Relaxed structures: CdZn2S2Se

One point defect at a time was put into CdZn2S2Se: Cd vacancy (next to 3 S and 1 Se); Se interstitial; O interstitial. The perfect cell has 36 atoms. Its lattice was held, and the atoms relaxed.

CdZn2S2Se (Cm), relaxed in r2SCAN:
{"group": "Cm", "cell": {"a": 6.895, "b": 3.981, "c": 19.807, "beta": 96.66}, "sites": [["Cd", "2a", 0.1666, 0, 0.4997], ["Cd", "2a", 0.5, 0.5, 0.9999], ["S", "2a", 0.043, 0, 0.1289], ["S", "2a", 0.0986, 0.5, 0.796], ["S", "2a", 0.3164, 0.5, 0.4493], ["S", "2a", 0.3165, 0, 0.9494], ["Se", "2a", 0.2114, 0, 0.6338], ["Se", "2a", 0.4295, 0, 0.2888], ["Zn", "2a", 0.0592, 0.5, 0.6774], ["Zn", "2a", 0.277, 0.5, 0.3314], ["Zn", "2a", 0.2771, 0, 0.8313], ["Zn", "2a", 0.3882, 0, 0.1643]]}

CdZn2S2Se (Cm), relaxed in PBEsol:
{"group": "Cm", "cell": {"a": 6.848, "b": 3.953, "c": 19.656, "beta": 96.67}, "sites": [["Cd", "2a", 0.1666, 0, 0.4997], ["Cd", "2a", 0.5, 0.5, 0.9999], ["S", "2a", 0.043, 0, 0.1287], ["S", "2a", 0.0987, 0.5, 0.7963], ["S", "2a", 0.3165, 0.5, 0.4496], ["S", "2a", 0.3166, 0, 0.9497], ["Se", "2a", 0.2114, 0, 0.6337], ["Se", "2a", 0.4294, 0, 0.2887], ["Zn", "2a", 0.0593, 0.5, 0.6775], ["Zn", "2a", 0.277, 0.5, 0.3315], ["Zn", "2a", 0.277, 0, 0.8313], ["Zn", "2a", 0.3881, 0, 0.1638]]}

CdZn2S2Se (Cm), relaxed in r2SCAN+D3(BJ)-ATM:
{"group": "Cm", "cell": {"a": 6.866, "b": 3.964, "c": 19.739, "beta": 96.66}, "sites": [["Cd", "2a", 0.3334, 0.5, 0.5001], ["Cd", "2a", 0.5, 0.5, 0.9999], ["S", "2a", 0.1835, 0.5, 0.0507], ["S", "2a", 0.1836, 0, 0.5508], ["S", "2a", 0.4014, 0, 0.204], ["S", "2a", 0.457, 0.5, 0.8711], ["Se", "2a", 0.0705, 0.5, 0.7113], ["Se", "2a", 0.2886, 0.5, 0.3662], ["Zn", "2a", 0.1119, 0.5, 0.8357], ["Zn", "2a", 0.223, 0.5, 0.1688], ["Zn", "2a", 0.223, 0, 0.6687], ["Zn", "2a", 0.4407, 0, 0.3225]]}

A neutral Cd vacancy (next to 3 S and 1 Se) in CdZn2S2Se (Cm), 36-atom cell, spin-polarized, relaxed in r2SCAN:
35
Lattice="0 6.8947 0 5.971 3.4473 0 -1.9903 -1.1491 -19.6731" pbc="T T T"
Cd -0.001 2.299 -19.666
Cd 1.99 5.744 -19.666
S -0.004 -0.002 -18.672
S 1.991 3.445 -18.664
S 3.979 6.896 -18.664
Zn -0.002 -0.001 -16.328
Zn 1.99 3.446 -16.318
Zn 3.979 6.895 -16.318
S 1.986 1.147 -15.629
S -0.001 4.598 -15.629
S 3.982 4.595 -15.629
Zn 1.928 1.113 -13.271
Zn 4.054 4.559 -13.271
Zn 0.004 4.679 -13.271
Se 1.995 3.451 -12.426
Se 3.986 6.897 -12.426
Se 0.005 0.003 -12.292
Cd 1.993 3.449 -9.713
Cd 3.983 6.896 -9.713
S 0.002 2.117 -8.915
S 4.141 2.391 -8.915
S 1.834 5.838 -8.915
Zn -0.003 2.285 -6.652
Zn 3.987 2.302 -6.653
Zn 1.977 5.75 -6.652
Se 1.996 1.152 -5.723
Se -0.003 4.586 -5.724
Se 3.97 4.599 -5.724
Zn 1.994 1.151 -3.264
Zn -0.001 4.591 -3.266
Zn 3.975 4.599 -3.266
S -0.001 -0.001 -2.558
S 1.99 3.448 -2.546
S 3.98 6.894 -2.546
Cd 5.968 3.446 -0.004

A neutral Cd vacancy (next to 3 S and 1 Se) in CdZn2S2Se (Cm), 36-atom cell, spin-polarized, relaxed in PBEsol:
35
Lattice="0 6.8476 0 5.9302 3.4238 0 -1.9767 -1.1413 -19.5227" pbc="T T T"
Cd -0.001 2.285 -19.516
Cd 1.978 5.704 -19.516
S -0.004 -0.002 -18.534
S 1.978 3.422 -18.522
S 3.952 6.85 -18.522
Zn -0.003 -0.001 -16.202
Zn 1.976 3.422 -16.187
Zn 3.952 6.848 -16.187
S 1.97 1.138 -15.505
S -0.001 4.568 -15.505
S 3.956 4.562 -15.505
Zn 1.911 1.103 -13.158
Zn 4.028 4.526 -13.158
Zn 0.004 4.649 -13.158
Se 1.981 3.427 -12.317
Se 3.958 6.85 -12.317
Se 0.005 0.003 -12.16
Cd 1.978 3.426 -9.623
Cd 3.956 6.848 -9.623
S 0.002 2.074 -8.872
S 4.135 2.388 -8.872
S 1.797 5.812 -8.872
Zn -0.003 2.27 -6.618
Zn 3.959 2.286 -6.62
Zn 1.965 5.71 -6.618
Se 1.983 1.145 -5.687
Se -0.003 4.554 -5.689
Se 3.942 4.568 -5.689
Zn 1.982 1.144 -3.238
Zn 0 4.559 -3.24
Zn 3.949 4.568 -3.24
S -0.001 0 -2.539
S 1.977 3.425 -2.525
S 3.954 6.847 -2.525
Cd 5.927 3.422 -0.006

A neutral Se interstitial in CdZn2S2Se (Cm), 36-atom cell, relaxed in r2SCAN:
37
Lattice="0 6.8947 0 5.971 3.4473 0 -1.9903 -1.1491 -19.6731" pbc="T T T"
Cd 2.26 5.843 -19.156
S 2.165 3.433 -18.69
S 0.124 0.117 -18.636
S -1.632 3.582 -18.576
Zn 2.144 3.469 -16.369
Zn 0.117 0.088 -16.333
Zn 4.204 6.989 -16.283
S 4.111 4.668 -15.657
S 2.152 8.09 -15.664
S 0.204 4.685 -15.632
Zn 4.108 4.65 -13.343
Zn 0.159 4.662 -13.322
Zn 2.127 8.097 -13.349
Se 2.13 3.491 -12.491
Se 0.131 6.96 -12.497
Se 4.122 6.952 -12.515
Cd 2.033 3.44 -9.881
Cd 0.037 6.913 -9.884
Cd 4.034 6.9 -9.906
S 0.039 2.31 -8.895
S 2.037 5.752 -8.946
S 4.028 9.191 -8.915
Zn 2.014 5.73 -6.652
Zn 0.03 2.288 -6.59
Zn 4.005 9.203 -6.615
Se 0.023 4.604 -5.8
Se 3.988 4.591 -5.8
Se 2.019 8.017 -5.81
Zn 1.689 1.056 -3.429
Zn 3.765 4.333 -3.401
Zn 0.183 4.726 -3.407
S 1.816 3.266 -2.668
S -0.226 0.101 -2.587
S 2.881 6.169 -2.337
Se 4.251 7.891 -2.001
Cd 2.173 3.499 -0.159
Cd 0.216 6.953 -0.068

A neutral Se interstitial in CdZn2S2Se (Cm), 36-atom cell, relaxed in PBEsol:
37
Lattice="0 6.8476 0 5.9302 3.4238 0 -1.9767 -1.1413 -19.5227" pbc="T T T"
Cd 2.246 5.81 -19.042
S 2.155 3.418 -18.562
S 0.128 0.114 -18.504
S -1.622 3.551 -18.443
Zn 2.133 3.448 -16.252
Zn 0.124 0.081 -16.212
Zn 4.173 6.934 -16.159
S 2.139 8.034 -15.555
S 0.204 4.649 -15.521
S 4.086 4.631 -15.545
Zn 2.115 8.038 -13.25
Zn 0.161 4.627 -13.223
Zn 4.082 4.614 -13.242
Se 2.117 3.463 -12.393
Se 0.133 6.909 -12.4
Se 4.097 6.901 -12.419
Cd 0.037 0.024 -9.807
Cd 2.019 3.421 -9.803
Cd 4.011 6.859 -9.83
S 2.026 5.72 -8.887
S 4 9.133 -8.851
S 0.04 2.298 -8.828
Zn 2.002 5.696 -6.606
Zn 3.979 9.144 -6.563
Zn 0.035 2.274 -6.535
Se 0.027 4.577 -5.758
Se 2.01 7.963 -5.754
Se 3.963 4.565 -5.75
Zn 1.694 1.032 -3.382
Zn 3.731 4.306 -3.367
Zn 0.187 4.697 -3.374
S -0.234 0.084 -2.553
S 1.792 3.243 -2.632
S 2.835 6.097 -2.272
Se 4.181 7.884 -2.013
Cd 2.163 3.477 -0.151
Cd 0.217 6.9 -0.061

A neutral O interstitial in CdZn2S2Se (Cm), 36-atom cell, relaxed in r2SCAN:
37
Lattice="0 6.8947 0 5.971 3.4473 0 -1.9903 -1.1491 -19.6731" pbc="T T T"
Cd 1.72 5.856 -19.371
S 1.79 3.478 -18.67
S 3.814 6.985 -18.669
S -0.304 0.131 -18.609
Zn -0.188 0.064 -16.299
Zn 1.835 3.471 -16.346
Zn 3.842 6.949 -16.346
S 1.838 1.183 -15.645
S -0.144 4.643 -15.65
S 3.803 4.653 -15.63
Zn 1.88 1.168 -13.316
Zn -0.109 4.616 -13.323
Zn 3.858 4.622 -13.308
Se -0.11 0.017 -12.469
Se 1.88 3.462 -12.459
Se 3.879 6.915 -12.462
Cd 2.019 3.391 -9.831
Cd 0.024 6.829 -9.841
Cd 4.034 6.822 -9.837
S 2.028 5.697 -8.859
S 4.005 9.119 -8.857
S 0.048 2.222 -8.835
Zn 0.117 2.184 -6.516
Zn 2.075 5.672 -6.548
Zn 4.049 9.088 -6.546
Se 0.094 4.506 -5.756
Se 4.065 4.493 -5.755
Se 2.101 7.935 -5.609
Zn 4.116 4.392 -3.335
Zn 0.206 4.515 -3.335
Zn 1.935 1.136 -3.158
S 2.127 3.421 -2.559
S 0.052 6.723 -2.559
S 4.647 6.466 -2.389
O 3.264 7.264 -1.94
Cd 1.783 3.523 -0.054
Cd 5.763 3.52 -0.054

A neutral O interstitial in CdZn2S2Se (Cm), 36-atom cell, relaxed in PBEsol:
37
Lattice="0 6.8476 0 5.9302 3.4238 0 -1.9767 -1.1413 -19.5227" pbc="T T T"
Cd 1.695 5.823 -19.193
S -0.318 0.139 -18.466
S 1.772 3.455 -18.535
S 3.784 6.941 -18.535
Zn -0.191 0.066 -16.169
Zn 1.82 3.449 -16.224
Zn 3.813 6.903 -16.224
S 1.823 1.176 -15.532
S -0.146 4.613 -15.537
S 3.771 4.625 -15.515
Zn 1.867 1.16 -13.215
Zn -0.108 4.585 -13.223
Zn 3.83 4.591 -13.205
Se -0.11 0.017 -12.374
Se 1.866 3.438 -12.362
Se 3.853 6.869 -12.365
Cd 2.001 3.37 -9.756
Cd 0.021 6.785 -9.768
Cd 4.004 6.777 -9.762
S 0.045 2.209 -8.774
S 2.011 5.661 -8.802
S 3.975 9.059 -8.8
Zn 0.118 2.168 -6.468
Zn 2.059 5.636 -6.505
Zn 4.018 9.027 -6.503
Se 0.091 4.476 -5.716
Se 4.035 4.463 -5.715
Se 2.086 7.881 -5.564
Zn 4.101 4.36 -3.308
Zn 0.213 4.474 -3.309
Zn 1.934 1.122 -3.124
S 2.124 3.392 -2.536
S 0.064 6.671 -2.537
S 4.646 6.404 -2.346
O 3.259 7.204 -1.905
Cd 1.765 3.502 -0.059
Cd 5.718 3.499 -0.059

A neutral O interstitial in CdZn2S2Se (Cm), 36-atom cell, relaxed in r2SCAN+D3(BJ)-ATM:
37
Lattice="0 6.8655 0 5.9457 3.4328 0 -1.9819 -1.1443 -19.6064" pbc="T T T"
Cd 1.704 5.836 -19.293
S 1.775 3.463 -18.606
S 3.794 6.962 -18.605
S -0.315 0.137 -18.543
Zn 1.826 3.456 -16.29
Zn 3.825 6.921 -16.29
Zn -0.19 0.066 -16.241
S 1.829 1.178 -15.593
S -0.145 4.625 -15.598
S 3.783 4.636 -15.578
Zn 1.871 1.164 -13.273
Zn -0.11 4.598 -13.28
Zn 3.839 4.604 -13.263
Se -0.112 0.018 -12.428
Se 1.87 3.448 -12.417
Se 3.861 6.887 -12.42
Cd 2.014 3.375 -9.802
Cd 0.027 6.798 -9.813
Cd 4.022 6.79 -9.807
S 0.052 2.21 -8.803
S 2.022 5.672 -8.829
S 3.991 9.079 -8.827
Zn 0.122 2.172 -6.492
Zn 2.068 5.647 -6.526
Zn 4.034 9.049 -6.524
Se 0.095 4.485 -5.737
Se 4.05 4.474 -5.736
Se 2.097 7.899 -5.586
Zn 4.103 4.375 -3.325
Zn 0.207 4.491 -3.326
Zn 1.932 1.129 -3.146
S 2.124 3.405 -2.553
S 0.057 6.689 -2.553
S 4.637 6.433 -2.37
O 3.254 7.231 -1.925
Cd 1.767 3.513 -0.063
Cd 5.731 3.511 -0.063
